Relaxed structures: HfTe2

One point defect at a time was put into strained HfTe2: Hf interstitial; Li interstitial. The perfect cell has 27 atoms. Its lattice was held, and the atoms relaxed.

HfTe2 (P-3m1), under +1.2% of biaxial strain in the (0001) plane, relaxed in PBE+D3(BJ) (GPAW):
{"group": "P-3m1", "cell": {"a": 3.93, "c": 6.506}, "sites": [["Hf", "1a", 0, 0, 0], ["Te", "2d", "1/3", "2/3", 0.2721]]}

A neutral Hf interstitial in HfTe2 (P-3m1), under +1.2% of biaxial strain in the (0001) plane, 27-atom cell, relaxed in PBE+D3(BJ) (GPAW):
{"group": "R-3m", "cell": {"a": 11.79, "c": 19.517}, "sites": [["Hf", "3a", 0, 0, 0], ["Hf", "3b", 0, 0, 0.5], ["Hf", "6c", 0, 0, 0.3365], ["Hf", "18f", 0, 0.336, 0], ["Te", "18h", 0.0983, 0.5491, 0.2411], ["Te", "18h", 0.1093, 0.5547, 0.5771], ["Te", "18h", 0.1097, 0.2194, 0.2432]]}

A neutral Li interstitial in HfTe2 (P-3m1), under +1.2% of biaxial strain in the (0001) plane, 27-atom cell, relaxed in PBE+D3(BJ) (GPAW):
{"group": "R-3m", "cell": {"a": 11.79, "c": 19.517}, "sites": [["Hf", "3a", 0, 0, 0], ["Hf", "6c", 0, 0, 0.3318], ["Hf", "18f", 0, 0.334, 0], ["Li", "3b", 0, 0, 0.5], ["Te", "18h", 0.1075, 0.5537, 0.2432], ["Te", "18h", 0.1105, 0.5552, 0.5763], ["Te", "18h", 0.1111, 0.2221, 0.2422]]}
